Relaxed structures: B2PAs

A uniaxial stress strained B2PAs along [001]. Positive strain is tensile. The atoms and the rest of the lattice relaxed, so that the only stress is the imposed one.

B2PAs (I-42d), relaxed in HSE06 (VASP):
{"group": "I-42d", "cell": {"a": 4.644, "c": 9.273}, "sites": [["As", "4a", 0, 0, 0], ["B", "8d", 0.2314, 0.75, 0.625], ["P", "4b", 0, 0, 0.5]]}

B2PAs (I-42d), relaxed in r2SCAN+rVV10 (VASP):
{"group": "I-42d", "cell": {"a": 4.653, "c": 9.29}, "sites": [["As", "4a", 0, 0, 0], ["B", "8d", 0.2309, 0.75, 0.625], ["P", "4b", 0, 0, 0.5]]}

B2PAs (I-42d), -0.8% uniaxial strain along [001], relaxed in HSE06 (VASP):
{"group": "I-42d", "cell": {"a": 4.651, "c": 9.199}, "sites": [["As", "4a", 0, 0, 0], ["B", "8d", 0.2313, 0.75, 0.625], ["P", "4b", 0, 0, 0.5]]}

B2PAs (I-42d), -0.8% uniaxial strain along [001], relaxed in PBEsol (GPAW):
{"group": "I-42d", "cell": {"a": 4.655, "c": 9.207}, "sites": [["As", "4a", 0, 0, 0], ["B", "8d", 0.2309, 0.75, 0.625], ["P", "4b", 0, 0, 0.5]]}

B2PAs (I-42d), -0.8% uniaxial strain along [001], relaxed in r2SCAN (VASP):
{"group": "I-42d", "cell": {"a": 4.666, "c": 9.228}, "sites": [["As", "4a", 0, 0, 0], ["B", "8d", 0.2309, 0.75, 0.625], ["P", "4b", 0, 0, 0.5]]}

B2PAs (I-42d), -0.8% uniaxial strain along [001], relaxed in r2SCAN+rVV10 (VASP):
{"group": "I-42d", "cell": {"a": 4.66, "c": 9.216}, "sites": [["As", "4a", 0, 0, 0], ["B", "8d", 0.2309, 0.75, 0.625], ["P", "4b", 0, 0, 0.5]]}

B2PAs (I-42d), +0.8% uniaxial strain along [001], relaxed in HSE06 (VASP):
{"group": "I-42d", "cell": {"a": 4.637, "c": 9.348}, "sites": [["As", "4a", 0, 0, 0], ["B", "8d", 0.2314, 0.75, 0.625], ["P", "4b", 0, 0, 0.5]]}

B2PAs (I-42d), +0.8% uniaxial strain along [001], relaxed in PBEsol (GPAW):
{"group": "I-42d", "cell": {"a": 4.64, "c": 9.355}, "sites": [["As", "4a", 0, 0, 0], ["B", "8d", 0.2309, 0.75, 0.625], ["P", "4b", 0, 0, 0.5]]}

B2PAs (I-42d), +0.8% uniaxial strain along [001], relaxed in r2SCAN (VASP):
{"group": "I-42d", "cell": {"a": 4.652, "c": 9.377}, "sites": [["As", "4a", 0, 0, 0], ["B", "8d", 0.231, 0.75, 0.625], ["P", "4b", 0, 0, 0.5]]}

B2PAs (I-42d), +0.8% uniaxial strain along [001], relaxed in r2SCAN+rVV10 (VASP):
{"group": "I-42d", "cell": {"a": 4.646, "c": 9.365}, "sites": [["As", "4a", 0, 0, 0], ["B", "8d", 0.2309, 0.75, 0.625], ["P", "4b", 0, 0, 0.5]]}

B2PAs (I-42d), +1.6% uniaxial strain along [001], relaxed in HSE06 (VASP):
{"group": "I-42d", "cell": {"a": 4.631, "c": 9.422}, "sites": [["As", "4a", 0, 0, 0], ["B", "8d", 0.2314, 0.75, 0.625], ["P", "4b", 0, 0, 0.5]]}

B2PAs (I-42d), +1.6% uniaxial strain along [001], relaxed in PBEsol (GPAW):
{"group": "I-42d", "cell": {"a": 4.633, "c": 9.43}, "sites": [["As", "4a", 0, 0, 0], ["B", "8d", 0.2309, 0.75, 0.625], ["P", "4b", 0, 0, 0.5]]}

B2PAs (I-42d), +1.6% uniaxial strain along [001], relaxed in r2SCAN (VASP):
{"group": "I-42d", "cell": {"a": 4.646, "c": 9.451}, "sites": [["As", "4a", 0, 0, 0], ["B", "8d", 0.231, 0.75, 0.625], ["P", "4b", 0, 0, 0.5]]}

B2PAs (I-42d), +1.6% uniaxial strain along [001], relaxed in r2SCAN+rVV10 (VASP):
{"group": "I-42d", "cell": {"a": 4.64, "c": 9.439}, "sites": [["As", "4a", 0, 0, 0], ["B", "8d", 0.2309, 0.75, 0.625], ["P", "4b", 0, 0, 0.5]]}

B2PAs (I-42d), +1.6% uniaxial strain along [001], other dimensions held, relaxed in HSE06 (VASP):
{"group": "I-42d", "cell": {"a": 4.644, "c": 9.422}, "sites": [["As", "4a", 0, 0, 0], ["B", "8d", 0.2314, 0.75, 0.625], ["P", "4b", 0, 0, 0.5]]}

B2PAs (I-42d), +1.6% uniaxial strain along [001], other dimensions held, relaxed in PBEsol (GPAW):
{"group": "I-42d", "cell": {"a": 4.648, "c": 9.43}, "sites": [["As", "4a", 0, 0, 0], ["B", "8d", 0.2309, 0.75, 0.625], ["P", "4b", 0, 0, 0.5]]}

B2PAs (I-42d), +1.6% uniaxial strain along [001], other dimensions held, relaxed in r2SCAN (VASP):
{"group": "I-42d", "cell": {"a": 4.659, "c": 9.451}, "sites": [["As", "4a", 0, 0, 0], ["B", "8d", 0.231, 0.75, 0.625], ["P", "4b", 0, 0, 0.5]]}

B2PAs (I-42d), +1.6% uniaxial strain along [001], other dimensions held, relaxed in r2SCAN+rVV10 (VASP):
{"group": "I-42d", "cell": {"a": 4.653, "c": 9.439}, "sites": [["As", "4a", 0, 0, 0], ["B", "8d", 0.2309, 0.75, 0.625], ["P", "4b", 0, 0, 0.5]]}
